Relaxed structures: HfNi4As2

One point defect at a time was put into HfNi4As2: Hf-on-Ni antisite; Ni-on-Hf antisite. The perfect cell has 28 atoms. Its lattice was held, and the atoms relaxed.

HfNi4As2 (P42/mnm), relaxed in r2SCAN (VASP):
{"group": "P4_2/mnm", "cell": {"a": 6.992, "c": 3.724}, "sites": [["As", "4g", 0.2165, 0.7835, 0], ["Hf", "2b", 0, 0, 0.5], ["Ni", "8i", 0.0903, 0.3437, 0]]}

HfNi4As2 (P42/mnm), relaxed in PBEsol (VASP):
{"group": "P4_2/mnm", "cell": {"a": 6.957, "c": 3.721}, "sites": [["As", "4g", 0.2163, 0.7837, 0], ["Hf", "2b", 0, 0, 0.5], ["Ni", "8i", 0.0914, 0.3448, 0]]}

A neutral Hf-on-Ni antisite in HfNi4As2 (P42/mnm), 28-atom cell, relaxed in r2SCAN (VASP):
28
Lattice="0 0 7.4474 6.9925 0 3.7237 0 6.9925 3.7237" pbc="T T T"
Ni 2.475 0.669 3.748
As 5.453 1.516 3.72
Ni 0.609 2.332 3.709
Hf 3.493 3.527 3.771
As 1.516 5.616 3.854
Hf 0.009 0.107 5.586
Hf 6.927 0.064 5.586
Ni 4.13 1.001 5.586
As 2.003 1.977 5.586
Ni 5.679 2.874 5.586
Ni 1.174 4.098 5.586
As 5.133 5.092 5.586
Ni 2.992 5.845 5.586
As 1.516 5.616 7.317
Ni 2.475 0.669 7.423
Hf 3.493 3.527 7.4
As 5.453 1.516 7.451
Ni 0.609 2.332 7.462
Ni 4.622 6.344 7.473
Ni 6.379 4.591 7.555
Ni 4.214 0.999 9.309
As 2.129 1.886 9.309
Ni 5.907 2.862 9.309
Hf 0.865 4.079 9.309
As 4.892 4.986 9.309
Ni 2.747 5.841 9.309
Ni 6.379 4.591 11.063
Ni 4.622 6.344 11.145

A neutral Hf-on-Ni antisite in HfNi4As2 (P42/mnm), 28-atom cell, relaxed in PBEsol (VASP):
28
Lattice="0 0 7.4416 6.957 0 3.7208 0 6.957 3.7208" pbc="T T T"
Ni 2.47 0.672 3.749
As 5.427 1.507 3.719
Ni 0.614 2.323 3.707
Hf 3.474 3.509 3.761
As 1.506 5.587 3.844
Hf 0.013 0.1 5.581
Hf 6.895 0.056 5.581
Ni 4.116 0.992 5.581
As 1.997 1.978 5.581
Ni 5.658 2.856 5.581
Ni 1.149 4.091 5.581
As 5.097 5.065 5.581
Ni 2.96 5.834 5.581
As 1.506 5.587 7.318
Ni 2.47 0.672 7.414
As 5.427 1.507 7.444
Hf 3.474 3.509 7.402
Ni 0.614 2.323 7.455
Ni 6.337 4.556 7.541
Ni 4.591 6.307 7.467
Ni 4.198 0.992 9.302
As 2.113 1.87 9.302
Ni 5.88 2.84 9.302
Hf 0.867 4.06 9.302
As 4.874 4.958 9.302
Ni 2.741 5.825 9.302
Ni 6.337 4.556 11.063
Ni 4.591 6.307 11.137

A neutral Ni-on-Hf antisite in HfNi4As2 (P42/mnm), 28-atom cell, relaxed in r2SCAN (VASP):
{"group": "Imm2", "cell": {"a": 9.889, "b": 9.889, "c": 7.447}, "sites": [["As", "4c", 0.2145, 0, 0.7616], ["As", "4c", 0.2235, 0, 0.2543], ["As", "4d", 0, 0.2555, 0.5066], ["As", "4d", 0, 0.2924, 0.007], ["Hf", "2a", 0, 0, 0.0054], ["Hf", "2b", 0, 0.5, 0.2675], ["Hf", "2b", 0, 0.5, 0.749], ["Ni", "2a", 0, 0, 0.373], ["Ni", "8e", 0.1275, 0.215, 0.2491], ["Ni", "8e", 0.1284, 0.2194, 0.7647], ["Ni", "8e", 0.2037, 0.3736, 0.506], ["Ni", "8e", 0.2242, 0.3727, 0.0106]]}

A neutral Ni-on-Hf antisite in HfNi4As2 (P42/mnm), 28-atom cell, relaxed in PBEsol (VASP):
{"group": "Imm2", "cell": {"a": 9.839, "b": 9.839, "c": 7.442}, "sites": [["As", "4c", 0.2126, 0, 0.7614], ["As", "4c", 0.2229, 0, 0.2529], ["As", "4d", 0, 0.2513, 0.5068], ["As", "4d", 0, 0.2941, 0.0072], ["Hf", "2a", 0, 0, 0.0068], ["Hf", "2b", 0, 0.5, 0.2674], ["Hf", "2b", 0, 0.5, 0.7485], ["Ni", "2a", 0, 0, 0.3805], ["Ni", "8e", 0.1274, 0.216, 0.2478], ["Ni", "8e", 0.1286, 0.2214, 0.7659], ["Ni", "8e", 0.2033, 0.3735, 0.5049], ["Ni", "8e", 0.2269, 0.373, 0.0103]]}
